Relaxed structures: Nd2Ni2Al

Films of Nd2Ni2Al with (100) faces were cut to different thicknesses. Each has the bulk's composition, and bare surfaces. The in-plane lattice was held at the bulk's, and all atoms relaxed.

Nd2Ni2Al (Immm), spin-polarized, relaxed in PBEsol (doubtful):
{"group": "Immm", "cell": {"a": 4.146, "b": 5.289, "c": 8.543}, "sites": [["Al", "2b", 0, 0.5, 0.5], ["Nd", "4i", 0, 0, 0.3008], ["Ni", "4g", 0, 0.2611, 0]]}

The (100) surface of Nd2Ni2Al (Immm), 4.1 Å film, spin-polarized, relaxed in PBEsol (doubtful):
10
Lattice="8.5437 0 0 0 5.2889 0 0 0 15.0707" pbc="T T F"
Al 0 0 6.168
Nd 2.028 2.644 6.289
Nd 6.515 2.644 6.289
Ni 4.272 1.156 7.131
Ni 4.272 4.133 7.131
Ni 0 1.489 7.939
Ni 0 3.8 7.939
Nd 2.244 0 8.782
Nd 6.3 0 8.782
Al 4.272 2.644 8.903
